Relaxed structures from a DFT study of Cu on Zn's site in ZnTe (F-43m)

They can include metastable forms and reference structures, such as a clean host or a free molecule. Learned potentials proposed many of the starting structures, and made any amorphous part.

A periodic cell (CuTe27Zn26, charge +1), relaxed in DD-RSH-CAM:
54
Lattice="9.1221 0 -9.1221 0 9.1221 -9.1221 9.1221 9.1221 0" pbc="T T T"
Zn 12.159 12.156 -18.234
Te 10.657 10.597 -16.71
Te 13.683 13.674 -16.729
Te 16.707 16.751 -16.712
Zn 9.113 6.109 -15.204
Zn 9.132 12.156 -15.207
Zn 15.208 12.178 -15.204
Te 10.644 7.592 -13.676
Te 7.601 10.641 -13.675
Te 13.685 10.646 -13.681
Te 10.637 13.674 -13.683
Te 16.731 13.674 -13.679
Te 13.683 16.708 -13.682
Zn 6.085 6.085 -12.157
Zn 12.155 6.076 -12.156
Zn 9.124 9.131 -12.159
Zn 12.162 12.178 -12.157
Zn 18.237 12.152 -12.154
Te 16.712 10.588 -10.653
Te 10.654 16.751 -10.657
Te 10.635 4.534 -10.635
Te 7.603 7.593 -10.64
Te 13.673 7.589 -10.645
Te 4.57 10.641 -10.642
Te 10.641 10.638 -10.641
Te 7.61 13.698 -10.634
Te 13.685 13.674 -10.633
Cu 9.121 0.005 -9.123
Zn 3.038 6.109 -9.128
Zn 9.122 6.085 -9.121
Zn 15.205 6.106 -9.114
Zn 6.085 9.131 -9.119
Zn 12.161 9.13 -9.122
Zn 9.123 12.177 -9.12
Zn 15.211 12.153 -9.127
Te 7.609 4.533 -7.608
Te 4.568 7.591 -7.598
Te 10.641 7.592 -7.603
Te 7.603 10.638 -7.601
Te 13.673 10.64 -7.6
Te 10.632 13.7 -7.609
Zn 6.064 0.027 -6.062
Zn 3.031 3.066 -6.089
Zn 6.088 6.076 -6.087
Zn 12.161 6.086 -6.083
Zn 3.062 9.12 -6.06
Zn 9.122 9.13 -6.082
Te 4.561 4.552 -4.56
Te 7.599 7.589 -4.569
Te 10.643 10.64 -4.569
Zn 3.061 0.028 -3.057
Zn 6.062 9.115 -3.06
Zn 6.092 3.065 -3.031
Zn 9.132 6.106 -3.038

A periodic cell (CuTe27Zn26, net moment 1 μB), relaxed in DD-RSH-CAM:
54
Lattice="9.1221 0 -9.1221 0 9.1221 -9.1221 9.1221 9.1221 0" pbc="T T T"
Zn 12.141 12.166 -18.206
Zn 15.218 15.222 -18.228
Te 10.607 10.604 -16.755
Te 13.688 13.685 -16.716
Te 16.762 16.724 -16.749
Zn 9.119 6.102 -15.202
Zn 12.145 9.17 -15.217
Zn 9.155 12.165 -15.222
Zn 15.202 12.171 -15.191
Te 10.654 7.603 -13.681
Te 7.612 10.646 -13.682
Te 13.687 10.636 -13.678
Te 10.651 13.682 -13.68
Te 16.724 13.686 -13.679
Te 13.685 16.732 -13.679
Zn 6.086 6.093 -12.155
Zn 12.169 6.098 -12.154
Zn 9.131 9.129 -12.162
Zn 12.174 12.169 -12.163
Zn 9.098 3.046 -12.135
Zn 15.229 9.166 -12.137
Zn 9.144 15.219 -12.15
Te 10.648 4.558 -10.639
Te 7.605 7.606 -10.636
Te 13.695 7.603 -10.641
Te 4.561 10.647 -10.627
Te 10.647 10.643 -10.64
Te 16.762 10.609 -10.604
Te 7.607 13.679 -10.638
Te 13.683 13.687 -10.64
Te 10.616 16.724 -10.604
Zn 6.107 3.045 -9.146
Zn 3.038 6.103 -9.119
Zn 9.124 6.085 -9.118
Zn 6.08 9.129 -9.109
Zn 12.17 9.127 -9.123
Zn 9.128 12.172 -9.114
Te 7.602 4.558 -7.596
Te 4.561 7.603 -7.587
Te 10.642 7.604 -7.6
Te 7.605 10.644 -7.593
Te 13.69 10.644 -7.607
Te 10.649 13.678 -7.592
Zn 6.11 0.016 -6.101
Zn 3.048 3.05 -6.072
Zn 6.089 6.098 -6.072
Zn 12.165 6.093 -6.079
Zn 9.12 9.126 -6.07
Te 4.565 4.56 -4.554
Te 10.637 10.644 -4.551
Te 7.603 7.601 -4.546
Zn 3.022 0.018 -3.009
Zn 6.086 3.052 -3.034
Cu 0.001 0.001 0.001

A periodic cell (CuTe27Zn26, charge -1), relaxed in DD-RSH-CAM:
54
Lattice="9.1221 0 -9.1221 0 9.1221 -9.1221 9.1221 9.1221 0" pbc="T T T"
Zn 12.134 12.143 -18.207
Zn 15.227 15.229 -18.205
Te 10.602 10.607 -16.765
Te 13.682 13.676 -16.73
Te 16.742 16.749 -16.742
Zn 12.133 9.17 -15.23
Zn 9.154 12.14 -15.233
Zn 15.197 12.171 -15.193
Zn 12.167 15.197 -15.199
Zn 18.206 15.232 -15.221
Zn 15.221 18.215 -15.221
Te 10.642 7.599 -13.692
Te 7.595 10.645 -13.691
Te 13.685 10.627 -13.682
Te 10.635 13.673 -13.688
Te 16.73 13.677 -13.68
Te 13.682 16.719 -13.683
Zn 12.16 6.095 -12.157
Zn 9.121 9.13 -12.175
Zn 6.086 12.168 -12.155
Zn 12.172 12.169 -12.171
Zn 15.201 15.198 -12.165
Zn 15.234 9.163 -12.133
Zn 18.21 12.14 -12.135
Zn 9.169 15.227 -12.139
Zn 12.147 18.216 -12.142
Te 10.644 4.551 -10.647
Te 7.6 7.6 -10.643
Te 13.693 7.598 -10.641
Te 4.552 10.645 -10.644
Te 10.641 10.642 -10.642
Te 16.759 10.611 -10.605
Te 7.602 13.691 -10.645
Te 13.683 13.678 -10.637
Te 10.627 16.75 -10.621
Zn 15.228 12.141 -9.157
Zn 12.144 15.232 -9.155
Zn 9.122 6.073 -9.122
Zn 6.07 9.13 -9.12
Zn 12.174 9.128 -9.12
Zn 9.124 12.182 -9.118
Cu 9.121 18.234 -9.123
Te 7.596 4.551 -7.6
Te 4.551 7.601 -7.599
Te 10.641 7.598 -7.601
Te 7.603 10.641 -7.599
Te 13.689 10.644 -7.597
Te 10.644 13.693 -7.597
Zn 3.038 3.047 -6.083
Zn 6.087 6.096 -6.083
Zn 9.124 9.127 -6.065
Te 4.562 4.563 -4.56
Te 10.649 10.644 -4.552
Te 7.605 7.595 -4.549

A periodic cell (CuTe27Zn26, charge +1), relaxed in DD-RSH-CAM:
54
Lattice="9.1221 0 -9.1221 0 9.1221 -9.1221 9.1221 9.1221 0" pbc="T T T"
Zn 12.137 12.17 -18.208
Zn 15.217 15.222 -18.237
Te 10.598 10.587 -16.765
Te 16.759 16.715 -16.755
Te 13.684 13.681 -16.719
Zn 9.116 6.101 -15.209
Zn 12.141 9.171 -15.221
Zn 9.154 12.168 -15.227
Zn 15.198 12.171 -15.196
Te 10.65 7.593 -13.688
Te 7.614 10.635 -13.691
Te 13.684 10.628 -13.682
Te 10.647 13.678 -13.685
Te 16.717 13.682 -13.683
Te 13.682 16.73 -13.684
Zn 6.083 6.102 -12.16
Zn 12.166 6.095 -12.161
Zn 9.132 9.128 -12.165
Zn 12.169 12.17 -12.169
Zn 9.136 15.219 -12.152
Zn 15.226 9.165 -12.143
Zn 18.211 12.17 -12.14
Te 10.641 4.546 -10.643
Te 7.603 7.601 -10.639
Te 13.691 7.593 -10.647
Te 4.551 10.635 -10.626
Te 10.645 10.638 -10.644
Te 16.762 10.591 -10.604
Te 7.601 13.666 -10.645
Te 13.681 13.682 -10.649
Te 10.611 16.716 -10.608
Zn 15.225 12.17 -9.156
Zn 3.032 6.103 -9.123
Zn 9.121 6.087 -9.121
Zn 6.078 9.128 -9.11
Zn 12.166 9.125 -9.13
Zn 9.124 12.17 -9.119
Te 7.599 4.545 -7.602
Te 4.555 7.594 -7.592
Te 10.638 7.599 -7.604
Te 7.6 10.637 -7.596
Te 13.691 10.633 -7.616
Te 10.646 13.666 -7.596
Zn 6.109 0.019 -6.108
Zn 3.044 3.045 -6.078
Zn 6.082 6.096 -6.077
Zn 12.162 6.099 -6.083
Zn 9.114 9.125 -6.075
Te 4.562 4.544 -4.559
Te 7.598 7.589 -4.551
Te 10.629 10.635 -4.552
Zn 3.015 0.021 -3.012
Zn 6.082 3.044 -3.039
Cu 9.12 9.116 -0.003
